CaAg2As2 (P-3m1)

This crystal was built from CaCu2As2 (P-3m1) by replacing Cu by Ag.

Our DFT code relaxed the cell in r2SCAN, with our DFT code's soft PAW datasets, plane waves to 500 eV, Gaussian smearing of 0.1 eV. A copy was also relaxed with PBEsol (our DFT code).

Computing times, on virtual CPUs of a shared AMD EPYC server
Method | k-points | One run
r2SCAN (our DFT code) | 11×11×5 | 45 s on 1 CPU
r2SCAN (VASP) | 11×11×5 | not given
PBEsol (our DFT code) | 11×11×5 | 23 s on 1 CPU
MS2 (GPAW) | 11×11×5 | not given
HSE06 (our DFT code) | 9×9×4 | 79 s on 4 CPUs
HSE12 (our DFT code) | 9×9×4 | 74 s on 4 CPUs
One run is the wall time to compute the 5-atom cell from scratch, at fixed geometry with those k-points, plus any analysis of its bands, orbitals and charges, which differs between methods.

The plasma energy is the unscreened one, from the bands' slopes on the Fermi surface, which was sampled on a fine grid of its own, and not on the k-mesh. It is not the plasmon's energy, which is shifted by transitions between bands. Among metals that have been measured, Drude fits to optical data mostly come within 10% of such values for simple and noble metals. They are up to about 40% lower for transition metals and their compounds, and lower still for strongly correlated ones. The mean over directions is a root mean square. The product ρλ of resistivity and mean free path follows from the Fermi surface alone, which was sampled on a fine grid of its own, and not on the k-mesh. It assumes one mean free path λ for all electrons, and gives neither ρ nor λ by itself. The smaller it is, the less resistivity a thin film's or wire's surfaces add. As a guide to real films it is rough: among metals that have been measured, fits to resistivity against thickness match it for some, and are larger for most, at times tenfold. The mean over directions is a harmonic one.

Property | Method and value
Formation energy (eV/atom) | r2SCAN gives −0.386, PBEsol gives −0.327
Volume per atom (Å³) | r2SCAN gives 22.17, PBEsol gives 21.37
Drude plasma energy (mean over directions), in eV | r2SCAN gives 4.20, PBEsol gives 4.25
Resistivity times mean free path, ρλ (mean over directions), in 10⁻¹⁶ Ω m² | r2SCAN gives 15.9, PBEsol gives 16.1

It has no band gap in r2SCAN. It has none in HSE06 or HSE12 either.

At 0 K, PBEsol finds an imaginary vibration in a supercell of 160 atoms, which may only come from too few k-points.

data_CaAg2As2
_symmetry_space_group_name_H-M 'P-3m1'
_symmetry_Int_Tables_number 164
_cell_length_a 4.415
_cell_length_b 4.415
_cell_length_c 6.565
_cell_angle_alpha 90
_cell_angle_beta 90
_cell_angle_gamma 120
loop_
_atom_site_label
_atom_site_fract_x
_atom_site_fract_y
_atom_site_fract_z
Ca1 0 0 0
Ag1 0.3333 0.6667 0.3431
As1 0.6667 0.3333 0.2521